Relaxed structures: Ag3BiSe4

In Ag3BiSe4, every Ag atom was replaced by Li, Na or Cu. Each began in the structure of Ag3BiSe4, and the atoms and the lattice relaxed within its symmetry.

Cu3BiSe4 (C2/m), relaxed in r2SCAN (VASP):
{"group": "C2/m", "cell": {"a": 10.377, "b": 7.73, "c": 4.105, "beta": 93.71}, "sites": [["Bi", "2b", 0, 0.5, 0], ["Cu", "2a", 0, 0, 0], ["Cu", "4f", 0.25, 0.25, 0.5], ["Se", "4h", 0, 0.2306, 0.5], ["Se", "4i", 0.2302, 0, 0.1569]]}

Na3BiSe4 (C2/m), held on the lattice of Ag3BiSe4, relaxed in PBEsol (VASP):
{"group": "C2/m", "cell": {"a": 10.948, "b": 7.879, "c": 4.118, "beta": 90.47}, "sites": [["Bi", "2b", 0, 0.5, 0], ["Na", "2a", 0, 0, 0], ["Na", "4f", 0.25, 0.25, 0.5], ["Se", "4h", 0, 0.2491, 0.5], ["Se", "4i", 0.2479, 0.5, 0.0008]]}
